Relaxed structures: FeSb

Films of FeSb with (10-10) faces were cut to different thicknesses. Each has the bulk's composition, and bare surfaces. The in-plane lattice was held at the bulk's, and all atoms relaxed.

The (10-10) surface of FeSb (P63/mmc), 3.4 Å film, spin-polarized, relaxed in PBEsol (VASP):
4
Lattice="3.9496 0 0 0 4.9475 0 0 0 15.2803" pbc="T T F"
Sb 0 3.711 6.575
Fe 1.975 0 7.64
Fe 1.975 2.474 7.64
Sb 0 1.237 8.705

The (10-10) surface of FeSb (P63/mmc), 6.8 Å film, spin-polarized, relaxed in PBEsol (VASP):
8
Lattice="3.9496 0 0 0 4.9475 0 0 0 18.7007" pbc="T T F"
Sb 0 3.711 6.55
Fe 1.975 2.505 7.656
Fe 1.975 4.917 7.656
Sb 0 1.237 8.722
Sb 1.975 3.711 9.979
Fe 0 0.031 11.044
Fe 0 2.443 11.044
Sb 1.975 1.237 12.151

The (10-10) surface of FeSb (P63/mmc), 10.3 Å film, spin-polarized, relaxed in PBEsol (VASP):
12
Lattice="3.9496 0 0 0 4.9475 0 0 0 22.1212" pbc="T T F"
Sb 0 3.711 6.57
Fe 1.975 2.492 7.665
Fe 1.975 4.929 7.665
Sb 0 1.237 8.754
Sb 1.975 3.711 9.94
Fe 0 0 11.061
Fe 0 2.474 11.061
Sb 1.975 1.237 12.181
Sb 0 3.711 13.368
Fe 1.975 0.019 14.456
Fe 1.975 2.455 14.456
Sb 0 1.237 15.551

The (10-10) surface of FeSb (P63/mmc), 13.7 Å film, spin-polarized, relaxed in PBEsol (VASP):
16
Lattice="3.9496 0 0 0 4.9475 0 0 0 25.5416" pbc="T T F"
Sb 0 3.711 6.537
Fe 1.975 2.497 7.642
Fe 1.975 4.924 7.642
Sb 0 1.237 8.74
Sb 1.975 3.711 9.934
Fe 0 0.014 11.055
Fe 0 2.46 11.055
Sb 1.975 1.237 12.215
Sb 0 3.711 13.327
Fe 1.975 2.487 14.487
Fe 1.975 4.934 14.487
Sb 0 1.237 15.608
Sb 1.975 3.711 16.802
Fe 0 0.023 17.9
Fe 0 2.45 17.9
Sb 1.975 1.237 19.005
